Relaxed structures: Hf2ZrS3Se3

A uniaxial stress strained a sheet of Hf2ZrS3Se3 along a shortest lattice vector. Positive strain is tensile. The atoms and the rest of the lattice relaxed, so that the only stress is the imposed one.

A sheet of Hf2ZrS3Se3, +0.5% uniaxial strain along a shortest lattice vector, relaxed in PBEsol (VASP):
9
Lattice="-1.841 -9.4943 0 3.682 0 0 0 0 16.2236" pbc="T T F"
Se 0 -8.452 6.516
S 1.841 -5.25 6.679
S 0 -2.126 6.704
Zr 0 -6.291 8.1
Hf 1.841 -3.185 8.103
Hf 0 -0.033 8.095
S 0 -4.185 9.53
Se 1.841 -7.396 9.7
Se 1.841 -1.059 9.704

A sheet of Hf2ZrS3Se3, +1% uniaxial strain along a shortest lattice vector, relaxed in PBEsol (VASP):
9
Lattice="-1.8501 -9.485 0 3.7003 0 0 0 0 16.2236" pbc="T T F"
Se 0 -8.447 6.519
S 1.85 -5.249 6.683
S 0 -2.127 6.707
Zr 0 -6.284 8.101
Hf 1.85 -3.181 8.103
Hf 0 -0.032 8.094
S 0 -4.178 9.527
Se 1.85 -7.386 9.697
Se 1.85 -1.056 9.701

A sheet of Hf2ZrS3Se3, +2% uniaxial strain along a shortest lattice vector, relaxed in PBEsol (VASP):
9
Lattice="-1.8685 -9.4661 0 3.7369 0 0 0 0 16.2236" pbc="T T F"
Se 0 -8.436 6.525
S 1.868 -5.246 6.691
S 0 -2.129 6.712
Zr 0 -6.27 8.102
Hf 1.868 -3.174 8.102
Hf 0 -0.032 8.094
S 0 -4.163 9.519
Se 1.868 -7.367 9.691
Se 1.868 -1.049 9.694

A sheet of Hf2ZrS3Se3, +2% uniaxial strain along a shortest lattice vector, other dimensions held, relaxed in PBEsol (VASP):
9
Lattice="-1.8685 -9.5037 0 3.7369 0 0 0 0 16.2236" pbc="T T F"
Se 0 -8.467 6.529
S 1.868 -5.264 6.694
S 0 -2.135 6.716
Zr 0 -6.294 8.102
Hf 1.868 -3.187 8.101
Hf 0 -0.032 8.093
S 0 -4.181 9.516
Se 1.868 -7.399 9.688
Se 1.868 -1.055 9.69
